Relaxed structures: Co2GaAl2

Films of Co2GaAl2 with (11-20) faces were cut to different thicknesses. Each has the bulk's composition, and bare surfaces. The in-plane lattice was held at the bulk's, and all atoms relaxed.

The (11-20) surface of Co2GaAl2 (P3m1), 4.0 Å film, relaxed in PBEsol (VASP):
10
Lattice="4.8213 0 0 0 6.8959 0 0 0 14.9901" pbc="T T F"
Al 0.004 1.137 6.304
Ga 3.06 3.503 6.507
Al 1.756 5.706 6.551
Co 0.64 3.488 6.667
Co 4.182 5.705 6.689
Co 0.64 0.04 8.323
Co 4.182 2.257 8.301
Al 1.756 2.258 8.44
Ga 3.06 0.055 8.483
Al 0.004 4.585 8.686

The (11-20) surface of Co2GaAl2 (P3m1), 6.0 Å film, relaxed in PBEsol (VASP):
15
Lattice="4.8213 0 0 0 6.8959 0 0 0 16.9802" pbc="T T F"
Al 4.782 1.145 6.459
Ga 3.05 3.451 6.502
Al 1.77 5.753 6.523
Co 0.644 3.476 6.561
Co 4.195 5.705 6.555
Ga 3.138 0.021 8.49
Al 1.689 2.289 8.49
Co 4.112 2.307 8.49
Al 0.02 4.598 8.49
Co 0.727 6.894 8.49
Co 0.644 3.476 10.419
Co 4.195 5.705 10.425
Al 4.782 1.145 10.522
Ga 3.05 3.451 10.478
Al 1.77 5.753 10.457

The (11-20) surface of Co2GaAl2 (P3m1), 8.0 Å film, relaxed in PBEsol (VASP):
20
Lattice="4.8213 0 0 0 6.8959 0 0 0 18.9703" pbc="T T F"
Al 4.768 1.132 6.405
Ga 3.024 3.459 6.5
Al 1.79 5.747 6.53
Co 0.621 3.492 6.596
Co 4.21 5.677 6.585
Co 4.138 2.318 8.414
Co 0.711 6.892 8.421
Ga 3.121 0.011 8.516
Al 1.714 2.295 8.49
Al 0.011 4.606 8.589
Al 0.011 1.158 10.382
Co 0.711 3.444 10.55
Ga 3.121 3.459 10.455
Al 1.714 5.742 10.48
Co 4.138 5.766 10.556
Co 0.621 0.044 12.374
Co 4.21 2.229 12.386
Al 1.79 2.299 12.44
Ga 3.024 0.011 12.47
Al 4.768 4.58 12.565
